Relaxed structures: Pb3Sn2HgSe6

In Pb3Sn2HgSe6, one Pb atom in 9 (site 2 of 2) was replaced by Al, Sb or Au. All runs used one cell of 36 atoms, in which the atoms and the lattice relaxed.

Pb3Sn2HgSe6 (P-1), relaxed in PBEsol:
{"group": "P-1", "cell": {"a": 4.237, "b": 8.441, "c": 9.464, "alpha": 103.25, "beta": 102.82, "gamma": 90.05}, "sites": [["Hg", "1c", 0, 0.5, 0], ["Pb", "1a", 0, 0, 0], ["Pb", "2i", 0.3328, 0.6662, 0.6665], ["Se", "2i", 0.1615, 0.5859, 0.3232], ["Se", "2i", 0.1691, 0.0781, 0.3377], ["Se", "2i", 0.4987, 0.2618, 0.9987], ["Sn", "2i", 0.3353, 0.1694, 0.6706]]}

Pb3Sn2HgSe6 (P-1), relaxed in r2SCAN (doubtful: this method may have relaxed the cell to another structure than the given one):
{"group": "P-1", "cell": {"a": 4.332, "b": 8.659, "c": 9.516, "alpha": 104.45, "beta": 103.12, "gamma": 90.02}, "sites": [["Hg", "1c", 0, 0.5, 0], ["Pb", "1a", 0, 0, 0], ["Pb", "2i", 0.3359, 0.6647, 0.6725], ["Se", "2i", 0.1512, 0.5834, 0.3028], ["Se", "2i", 0.1708, 0.0831, 0.3421], ["Se", "2i", 0.4975, 0.7486, 0.9948], ["Sn", "2i", 0.3365, 0.1654, 0.6741]]}

Al substituting for Pb (site 2 of 2) in Pb3Sn2HgSe6 (P-1), 1 in 9, relaxed in PBEsol:
36
Lattice="1.9706 -4.1465 -8.1633 9.2564 2.1448 0.0428 -2.0325 -8.4537 8.2314" pbc="T T T"
Sn 7.826 -4.16 -6.707
Se 1.409 -6.099 -5.849
Pb 4.413 -6.242 -5.365
Pb 4.361 -2.082 -5.439
Se 7.276 -2.267 -4.706
Se 7.299 -5.983 -4.382
Hg 10.196 -6.199 -3.986
Hg 10.207 -1.991 -4.039
Se 3.791 -8.364 -3.275
Se 4.378 -4.201 -3.208
Al 6.906 -3.955 -2.889
Pb 6.772 -8.343 -2.638
Se 0.626 -2.223 -2.241
Se 9.355 -4.129 -2.073
Sn 3.464 -2.117 -1.391
Sn 3.384 -6.242 -1.321
Se 6.391 -2.396 -0.937
Se 6.227 -10.522 -0.5
Se 6.131 -6.227 -0.501
Pb 9.215 -2.063 0.048
Pb -0.057 -12.591 0.065
Pb 9.215 -6.233 0.07
Se 2.877 -8.396 0.701
Se 2.917 -4.198 0.682
Se 2.996 -0.03 0.659
Sn 5.799 -8.299 1.416
Sn 5.819 -4.157 1.419
Se 8.616 -8.382 2.128
Se 8.617 -4.122 2.214
Pb 2.368 -6.291 2.795
Se 5.319 -6.258 3.443
Hg -1.001 -8.423 4.115
Se 1.89 -8.443 4.871
Pb 4.802 -8.39 5.521
Se -1.499 -6.353 6.11
Sn 1.347 -6.348 6.852

Sb substituting for Pb (site 2 of 2) in Pb3Sn2HgSe6 (P-1), 1 in 9, relaxed in PBEsol:
36
Lattice="1.9751 -4.2149 -8.1714 9.2653 2.1138 0.0737 -1.9832 -8.4323 8.1708" pbc="T T T"
Se 10.667 -4.218 -5.971
Se 7.333 -6.235 -4.665
Se 7.327 -2.208 -4.717
Hg 1.091 -4.202 -4.07
Se 3.863 -8.421 -3.324
Se 4.05 -4.221 -3.303
Sb 6.832 -4.195 -2.721
Se 9.72 -4.212 -2.089
Se 0.555 -2.094 -2.125
Sn 3.366 -6.326 -1.358
Sn 3.394 -2.091 -1.35
Se 6.325 -2.196 -0.679
Se 6.282 -10.537 -0.571
Se 6.255 -6.264 -0.596
Pb 0.001 -8.428 -0.008
Pb 0.006 -4.212 0.002
Se 2.952 -8.421 0.662
Se 2.967 -4.222 0.661
Se 2.966 -0.004 0.664
Sn 5.861 -8.411 1.426
Sn 5.853 -4.203 1.441
Sn 5.87 -0.01 1.414
Se 8.666 -8.421 2.203
Se 8.679 -4.212 2.221
Pb 2.415 -10.533 2.746
Pb 2.417 -2.117 2.742
Pb 2.412 -6.316 2.762
Se 5.378 -6.32 3.41
Hg -0.973 -8.439 4.079
Hg -0.963 -4.213 4.081
Se 1.902 -8.435 4.83
Pb 4.861 -8.421 5.488
Pb 4.855 -4.216 5.488
Se -1.44 -6.313 6.021
Sn 1.406 -6.329 6.805
Pb -1.978 -8.43 8.163

Au substituting for Pb (site 2 of 2) in Pb3Sn2HgSe6 (P-1), 1 in 9, relaxed in PBEsol:
36
Lattice="2.0341 -4.1359 -8.1412 9.2487 2.0995 -0.01 -2.0371 -8.4526 8.2343" pbc="T T T"
Pb 2.056 -4.13 -8.11
Sn 7.911 -4.153 -6.74
Pb 4.412 -6.26 -5.389
Pb 4.451 -2.08 -5.4
Se 7.613 -2.131 -4.797
Se 7.276 -5.903 -4.426
Hg 10.221 -2.081 -4.101
Se 3.557 -4.193 -3.411
Se 3.948 -8.382 -3.279
Au 6.82 -4.162 -2.698
Pb 6.847 0.025 -2.717
Pb 6.842 -8.316 -2.648
Se 0.652 -6.434 -2.167
Se 0.522 -2.029 -2.068
Sn 3.338 -6.297 -1.387
Sn 3.378 -2.115 -1.391
Sn 3.401 -10.47 -1.286
Se 6.314 -2.437 -0.959
Se 6.32 -10.472 -0.531
Se 6.338 -6.228 -0.473
Pb 9.2 -2.139 -0.088
Pb 9.243 -6.267 0.038
Se 2.946 -4.223 0.656
Se 3.012 -0.017 0.654
Se 3.065 -8.416 0.757
Sn 5.813 -4.199 1.373
Sn 5.896 -8.363 1.45
Se 8.719 -0.125 1.986
Se -0.478 -10.393 2.244
Se 8.661 -4.107 2.287
Pb 2.388 -6.308 2.782
Se 5.405 -6.301 3.458
Hg 8.224 -6.294 4.143
Hg 8.091 -2.127 4.07
Se 1.837 -8.429 4.875
Se -1.445 -6.339 6.143

Au substituting for Pb (site 2 of 2) in Pb3Sn2HgSe6 (P-1), 1 in 9, relaxed in r2SCAN (doubtful: this method may have relaxed the cell to another structure than the given one):
36
Lattice="2.0114 -4.1214 -8.3002 9.3768 2.0735 0.057 -1.9129 -8.7547 8.5889" pbc="T T T"
Sn 8.027 -4.083 -6.816
Se 7.775 -2.167 -4.812
Se 7.314 -6.118 -4.326
Hg 10.21 -6.26 -4.158
Hg 10.292 -2.041 -4.191
Se 3.376 -4.289 -3.446
Se 4.157 -8.63 -3.095
Pb 7.008 -8.435 -2.556
Au 6.859 -4.377 -2.646
Se 0.787 -6.747 -2.107
Se 0.56 -2.05 -1.938
Sn 3.419 -6.37 -1.479
Sn 3.366 -2.053 -1.424
Sn 3.535 -10.669 -1.164
Se 6.45 -2.692 -0.884
Se 6.552 -10.808 -0.194
Se 6.573 -6.586 -0.131
Pb 9.351 -2.218 -0.086
Pb 0.144 -8.641 0.113
Pb 0.16 -12.843 0.315
Se 3.081 -0.097 0.81
Se 3.062 -4.442 0.852
Se 3.248 -8.707 1.06
Sn 5.892 -4.332 1.321
Sn 6.023 -8.628 1.737
Se 8.896 -0.296 2.043
Se -0.471 -6.253 2.543
Se -0.325 -10.546 2.564
Pb 2.435 -2.191 2.79
Pb 2.472 -6.444 2.948
Pb 2.511 -10.756 3.093
Se 5.527 -6.65 3.869
Hg 8.26 -6.335 4.118
Se 2.071 -8.762 5.301
Pb 4.998 -8.684 5.905
Se -1.261 -6.699 6.521
